Relaxed structures: TiSn2S6

Sheets with different numbers of (0001) layers were taken from layered TiSn2S6, stacked as in the bulk. Each sheet stands free in vacuum, and its atoms and in-plane lattice relaxed.

TiSn2S6 (P-31m), relaxed in HSE06+D3 (VASP):
{"group": "P-31m", "cell": {"a": 6.215, "c": 6.019}, "sites": [["S", "6k", 0, 0.3217, 0.2369], ["Sn", "2c", "1/3", "2/3", 0], ["Ti", "1a", 0, 0, 0]]}

A sheet of TiSn2S6 (P-31m), 1 layer, relaxed in HSE06+D3 (VASP):
9
Lattice="6.2176 0 0 -3.1088 5.3846 0 0 0 15.8911" pbc="T T F"
S 2 0 6.516
S -1 1.732 6.516
S 2.109 3.652 6.516
Ti 0 0 7.946
Sn 3.109 1.795 7.946
Sn 0 3.59 7.946
S 4.217 0 9.375
S 1 1.732 9.375
S -2.109 3.652 9.375

A sheet of TiSn2S6 (P-31m), 1 layer, relaxed in rev-vdW-DF2 (VASP):
9
Lattice="6.2593 0 0 -3.1296 5.4207 0 0 0 15.8911" pbc="T T F"
S 2.002 0 6.494
S -1.001 1.734 6.494
S 2.129 3.687 6.494
Ti 0 0 7.946
Sn 3.13 1.807 7.946
Sn 0 3.614 7.946
S 4.257 0 9.397
S 1.001 1.734 9.397
S -2.129 3.687 9.397

A sheet of TiSn2S6 (P-31m), 1 layer, relaxed in r2SCAN+D3(BJ) (VASP):
9
Lattice="6.2382 0 0 -3.1191 5.4025 0 0 0 15.8911" pbc="T T F"
S 2.01 0 6.509
S -1.005 1.741 6.509
S 2.114 3.662 6.509
Ti 0 0 7.946
Sn 3.119 1.801 7.946
Sn 0 3.602 7.946
S 4.228 0 9.382
S 1.005 1.741 9.382
S -2.114 3.662 9.382

A sheet of TiSn2S6 (P-31m), 1 layer, relaxed in LDA (SIESTA):
9
Lattice="6.1808 0 0 -3.0904 5.3527 0 0 0 15.8911" pbc="T T F"
S 1.966 0 6.491
S -0.983 1.702 6.491
S 2.107 3.65 6.491
Ti 0 0 7.946
Sn 3.09 1.784 7.946
Sn 0 3.568 7.946
S 4.215 0 9.401
S 0.983 1.702 9.401
S -2.107 3.65 9.401

A sheet of TiSn2S6 (P-31m), 2 layers, relaxed in HSE06+D3 (VASP):
18
Lattice="6.2128 0 0 -3.1064 5.3805 0 0 0 21.6448" pbc="T T F"
S 1.954 0 6.39
S -0.977 1.693 6.39
S 2.129 3.688 6.39
Sn 3.106 1.793 7.728
Sn 0 3.587 7.728
Ti 0 0 8.007
S 4.175 0 9.242
S 1.019 1.765 9.242
S -2.088 3.616 9.242
S 2.038 0 12.402
S -1.019 1.765 12.402
S 2.088 3.616 12.402
Ti 0 0 13.638
Sn 3.106 1.793 13.917
Sn 0 3.587 13.917
S 4.258 0 15.255
S 0.977 1.693 15.255
S -2.129 3.688 15.255

A sheet of TiSn2S6 (P-31m), 2 layers, relaxed in rev-vdW-DF2 (VASP):
18
Lattice="6.2665 0 0 -3.1333 5.427 0 0 0 21.6448" pbc="T T F"
S 1.938 0 6.44
S -0.969 1.678 6.44
S 2.164 3.749 6.44
Sn 3.133 1.809 7.758
Sn 0 3.618 7.758
Ti 0 0 8.168
S 4.206 0 9.341
S 1.03 1.785 9.341
S -2.103 3.642 9.341
S 2.061 0 12.304
S -1.03 1.785 12.304
S 2.103 3.642 12.304
Ti 0 0 13.477
Sn 3.133 1.809 13.887
Sn 0 3.618 13.887
S 4.329 0 15.205
S 0.969 1.678 15.205
S -2.164 3.749 15.205

A sheet of TiSn2S6 (P-31m), 2 layers, relaxed in r2SCAN+D3(BJ) (VASP):
18
Lattice="6.2382 0 0 -3.1191 5.4025 0 0 0 21.6448" pbc="T T F"
S 1.963 0 6.443
S -0.981 1.7 6.443
S 2.138 3.702 6.443
Sn 3.119 1.801 7.779
Sn 0 3.602 7.779
Ti 0 0 8.092
S 4.187 0 9.311
S 1.026 1.776 9.311
S -2.093 3.626 9.311
S 2.051 0 12.334
S -1.026 1.776 12.334
S 2.093 3.626 12.334
Ti 0 0 13.553
Sn 3.119 1.801 13.866
Sn 0 3.602 13.866
S 4.275 0 15.201
S 0.981 1.7 15.201
S -2.138 3.702 15.201

A sheet of TiSn2S6 (P-31m), 2 layers, relaxed in LDA (SIESTA):
18
Lattice="6.1911 0 0 -3.0956 5.3617 0 0 0 21.6448" pbc="T T F"
S 1.885 0 6.579
S -0.943 1.633 6.579
S 2.153 3.729 6.579
Sn 3.096 1.787 7.886
Sn 0 3.574 7.886
Ti 0 0 8.327
S 4.156 0 9.482
S 1.017 1.762 9.482
S -2.078 3.599 9.482
S 2.035 0 12.163
S -1.017 1.762 12.163
S 2.078 3.599 12.163
Ti 0 0 13.317
Sn 3.096 1.787 13.759
Sn 0 3.574 13.759
S 4.306 0 15.065
S 0.943 1.633 15.065
S -2.153 3.729 15.065
